Relaxed structures: Ti3Mo2Cu

In Ti3Mo2Cu, every Ti atom was replaced by Al or Nb. Each began in the structure of Ti3Mo2Cu, and the atoms and the lattice relaxed within its symmetry.

Ti3Mo2Cu (P4/mmm), relaxed in PBEsol (our DFT code):
{"group": "P4/mmm", "cell": {"a": 3.15, "c": 9.032}, "sites": [["Cu", "1d", 0.5, 0.5, 0.5], ["Mo", "2h", 0.5, 0.5, 0.1746], ["Ti", "1a", 0, 0, 0], ["Ti", "2g", 0, 0, 0.3315]]}

Ti3Mo2Cu (P4/mmm), relaxed in LDA (VASP):
{"group": "P4/mmm", "cell": {"a": 3.123, "c": 8.934}, "sites": [["Cu", "1d", 0.5, 0.5, 0.5], ["Mo", "2h", 0.5, 0.5, 0.1752], ["Ti", "1a", 0, 0, 0], ["Ti", "2g", 0, 0, 0.3323]]}

Ti3Mo2Cu (P4/mmm), relaxed in r2SCAN-L (VASP):
{"group": "P4/mmm", "cell": {"a": 3.186, "c": 9.144}, "sites": [["Cu", "1d", 0.5, 0.5, 0.5], ["Mo", "2h", 0.5, 0.5, 0.1745], ["Ti", "1a", 0, 0, 0], ["Ti", "2g", 0, 0, 0.331]]}

Ti3Mo2Cu (P4/mmm), relaxed in r2SCAN+SOC (our DFT code):
{"group": "P4/mmm", "cell": {"a": 3.175, "c": 9.118}, "sites": [["Cu", "1d", 0.5, 0.5, 0.5], ["Mo", "2h", 0.5, 0.5, 0.1748], ["Ti", "1a", 0, 0, 0], ["Ti", "2g", 0, 0, 0.331]]}

Ti3Mo2Cu (P4/mmm), relaxed in HSE06 (our DFT code):
{"group": "P4/mmm", "cell": {"a": 3.187, "c": 9.08}, "sites": [["Cu", "1d", 0.5, 0.5, 0.5], ["Mo", "2h", 0.5, 0.5, 0.175], ["Ti", "1a", 0, 0, 0], ["Ti", "2g", 0, 0, 0.3243]]}

Ti3Mo2Cu (P4/mmm), relaxed in HISS (our DFT code):
{"group": "P4/mmm", "cell": {"a": 3.184, "c": 9.085}, "sites": [["Cu", "1d", 0.5, 0.5, 0.5], ["Mo", "2h", 0.5, 0.5, 0.1754], ["Ti", "1a", 0, 0, 0], ["Ti", "2g", 0, 0, 0.3229]]}

Ti3Mo2Cu (P4/mmm), relaxed in rev-vdW-DF2 (CP2K):
{"group": "P4/mmm", "cell": {"a": 3.175, "c": 9.121}, "sites": [["Cu", "1d", 0.5, 0.5, 0.5], ["Mo", "2h", 0.5, 0.5, 0.1741], ["Ti", "1a", 0, 0, 0], ["Ti", "2g", 0, 0, 0.3297]]}

Al3Mo2Cu (P4/mmm), relaxed in PBEsol (our DFT code):
{"group": "P4/mmm", "cell": {"a": 3.267, "c": 8.223}, "sites": [["Al", "1a", 0, 0, 0], ["Al", "2g", 0, 0, 0.3313], ["Cu", "1d", 0.5, 0.5, 0.5], ["Mo", "2h", 0.5, 0.5, 0.1532]]}

Al3Mo2Cu (P4/mmm), relaxed in LDA (VASP):
{"group": "P4/mmm", "cell": {"a": 3.248, "c": 8.162}, "sites": [["Al", "1a", 0, 0, 0], ["Al", "2g", 0, 0, 0.3321], ["Cu", "1d", 0.5, 0.5, 0.5], ["Mo", "2h", 0.5, 0.5, 0.1539]]}

Al3Mo2Cu (P4/mmm), relaxed in r2SCAN-L (VASP):
{"group": "P4/mmm", "cell": {"a": 3.29, "c": 8.227}, "sites": [["Al", "1a", 0, 0, 0], ["Al", "2g", 0, 0, 0.3313], ["Cu", "1d", 0.5, 0.5, 0.5], ["Mo", "2h", 0.5, 0.5, 0.1539]]}

Al3Mo2Cu (P4/mmm), relaxed in r2SCAN+SOC (our DFT code):
{"group": "P4/mmm", "cell": {"a": 3.283, "c": 8.242}, "sites": [["Al", "1a", 0, 0, 0], ["Al", "2g", 0, 0, 0.3304], ["Cu", "1d", 0.5, 0.5, 0.5], ["Mo", "2h", 0.5, 0.5, 0.1525]]}

Al3Mo2Cu (P4/mmm), relaxed in HSE06 (our DFT code):
{"group": "P4/mmm", "cell": {"a": 3.292, "c": 8.239}, "sites": [["Al", "1a", 0, 0, 0], ["Al", "2g", 0, 0, 0.3257], ["Cu", "1d", 0.5, 0.5, 0.5], ["Mo", "2h", 0.5, 0.5, 0.1494]]}

Al3Mo2Cu (P4/mmm), relaxed in HISS (our DFT code):
{"group": "P4/mmm", "cell": {"a": 3.28, "c": 8.238}, "sites": [["Al", "1a", 0, 0, 0], ["Al", "2g", 0, 0, 0.3237], ["Cu", "1d", 0.5, 0.5, 0.5], ["Mo", "2h", 0.5, 0.5, 0.1488]]}

Al3Mo2Cu (P4/mmm), relaxed in rev-vdW-DF2 (CP2K):
{"group": "P4/mmm", "cell": {"a": 3.31, "c": 8.241}, "sites": [["Al", "1a", 0, 0, 0], ["Al", "2g", 0, 0, 0.3308], ["Cu", "1d", 0.5, 0.5, 0.5], ["Mo", "2h", 0.5, 0.5, 0.1528]]}

Nb3Mo2Cu (P4/mmm), relaxed in PBEsol (our DFT code):
{"group": "P4/mmm", "cell": {"a": 3.227, "c": 9.088}, "sites": [["Cu", "1d", 0.5, 0.5, 0.5], ["Mo", "2h", 0.5, 0.5, 0.1762], ["Nb", "1a", 0, 0, 0], ["Nb", "2g", 0, 0, 0.3395]]}

Nb3Mo2Cu (P4/mmm), relaxed in LDA (VASP):
{"group": "P4/mmm", "cell": {"a": 3.209, "c": 9.013}, "sites": [["Cu", "1d", 0.5, 0.5, 0.5], ["Mo", "2h", 0.5, 0.5, 0.1766], ["Nb", "1a", 0, 0, 0], ["Nb", "2g", 0, 0, 0.3407]]}

Nb3Mo2Cu (P4/mmm), relaxed in r2SCAN-L (VASP):
{"group": "P4/mmm", "cell": {"a": 3.259, "c": 9.21}, "sites": [["Cu", "1d", 0.5, 0.5, 0.5], ["Mo", "2h", 0.5, 0.5, 0.176], ["Nb", "1a", 0, 0, 0], ["Nb", "2g", 0, 0, 0.3387]]}

Nb3Mo2Cu (P4/mmm), relaxed in r2SCAN+SOC (our DFT code):
{"group": "P4/mmm", "cell": {"a": 3.25, "c": 9.176}, "sites": [["Cu", "1d", 0.5, 0.5, 0.5], ["Mo", "2h", 0.5, 0.5, 0.1762], ["Nb", "1a", 0, 0, 0], ["Nb", "2g", 0, 0, 0.3389]]}

Nb3Mo2Cu (P4/mmm), relaxed in HSE06 (our DFT code):
{"group": "P4/mmm", "cell": {"a": 3.235, "c": 9.188}, "sites": [["Cu", "1d", 0.5, 0.5, 0.5], ["Mo", "2h", 0.5, 0.5, 0.1759], ["Nb", "1a", 0, 0, 0], ["Nb", "2g", 0, 0, 0.3357]]}

Nb3Mo2Cu (P4/mmm), relaxed in HISS (our DFT code):
{"group": "P4/mmm", "cell": {"a": 3.228, "c": 9.224}, "sites": [["Cu", "1d", 0.5, 0.5, 0.5], ["Mo", "2h", 0.5, 0.5, 0.1757], ["Nb", "1a", 0, 0, 0], ["Nb", "2g", 0, 0, 0.334]]}

Nb3Mo2Cu (P4/mmm), relaxed in rev-vdW-DF2 (CP2K):
{"group": "P4/mmm", "cell": {"a": 3.247, "c": 9.19}, "sites": [["Cu", "1d", 0.5, 0.5, 0.5], ["Mo", "2h", 0.5, 0.5, 0.1756], ["Nb", "1a", 0, 0, 0], ["Nb", "2g", 0, 0, 0.338]]}

Al3Mo2Cu (P4/mmm), held on the lattice of Ti3Mo2Cu, relaxed in r2SCAN (our DFT code):
{"group": "P4/mmm", "cell": {"a": 3.176, "c": 9.114}, "sites": [["Al", "1a", 0, 0, 0], ["Al", "2g", 0, 0, 0.3307], ["Cu", "1d", 0.5, 0.5, 0.5], ["Mo", "2h", 0.5, 0.5, 0.1572]]}

Al3Mo2Cu (P4/mmm), held on the lattice of Ti3Mo2Cu, relaxed in PBEsol (our DFT code):
{"group": "P4/mmm", "cell": {"a": 3.15, "c": 9.032}, "sites": [["Al", "1a", 0, 0, 0], ["Al", "2g", 0, 0, 0.333], ["Cu", "1d", 0.5, 0.5, 0.5], ["Mo", "2h", 0.5, 0.5, 0.1604]]}

Al3Mo2Cu (P4/mmm), held on the lattice of Ti3Mo2Cu, relaxed in LDA (VASP):
{"group": "P4/mmm", "cell": {"a": 3.123, "c": 8.936}, "sites": [["Al", "1a", 0, 0, 0], ["Al", "2g", 0, 0, 0.3347], ["Cu", "1d", 0.5, 0.5, 0.5], ["Mo", "2h", 0.5, 0.5, 0.1617]]}

Al3Mo2Cu (P4/mmm), held on the lattice of Ti3Mo2Cu, relaxed in r2SCAN-L (VASP):
{"group": "P4/mmm", "cell": {"a": 3.186, "c": 9.144}, "sites": [["Al", "1a", 0, 0, 0], ["Al", "2g", 0, 0, 0.331], ["Cu", "1d", 0.5, 0.5, 0.5], ["Mo", "2h", 0.5, 0.5, 0.1593]]}

Al3Mo2Cu (P4/mmm), held on the lattice of Ti3Mo2Cu, relaxed in r2SCAN+SOC (our DFT code):
{"group": "P4/mmm", "cell": {"a": 3.175, "c": 9.118}, "sites": [["Al", "1a", 0, 0, 0], ["Al", "2g", 0, 0, 0.3311], ["Cu", "1d", 0.5, 0.5, 0.5], ["Mo", "2h", 0.5, 0.5, 0.1582]]}

Al3Mo2Cu (P4/mmm), held on the lattice of Ti3Mo2Cu, relaxed in HISS (our DFT code):
{"group": "P4/mmm", "cell": {"a": 3.184, "c": 9.086}, "sites": [["Al", "1a", 0, 0, 0], ["Al", "2g", 0, 0, 0.3151], ["Cu", "1d", 0.5, 0.5, 0.5], ["Mo", "2h", 0.5, 0.5, 0.1392]]}

Al3Mo2Cu (P4/mmm), held on the lattice of Ti3Mo2Cu, relaxed in rev-vdW-DF2 (CP2K):
{"group": "P4/mmm", "cell": {"a": 3.175, "c": 9.121}, "sites": [["Al", "1a", 0, 0, 0], ["Al", "2g", 0, 0, 0.3306], ["Cu", "1d", 0.5, 0.5, 0.5], ["Mo", "2h", 0.5, 0.5, 0.1579]]}
